Relaxed structures: In3GaP4

The Ga and In atoms of In3GaP4 were arranged in different patterns on the sites that they share. All patterns used one cell of 16 atoms with 8 of these sites, and the atoms and the lattice relaxed.

In3GaP4 (Amm2), Amm2 order, relaxed in revPBE+D3(BJ) (CP2K):
{"group": "Amm2", "cell": {"a": 4.071, "b": 8.158, "c": 11.556}, "sites": [["Ga", "2a", 0, 0, 0.5001], ["In", "2a", 0, 0, 0.001], ["In", "4e", 0.5, 0.2488, 0.25], ["P", "2b", 0.5, 0, 0.3854], ["P", "2b", 0.5, 0, 0.8749], ["P", "4d", 0, 0.2388, 0.6194]]}

In3GaP4 (P-43m), relaxed in revPBE+D3(BJ) (CP2K):
{"group": "P-43m", "cell": {"a": 5.765}, "sites": [["Ga", "1a", 0, 0, 0], ["In", "3c", 0, 0.5, 0.5], ["P", "4e", 0.2387, 0.2387, 0.2387]]}
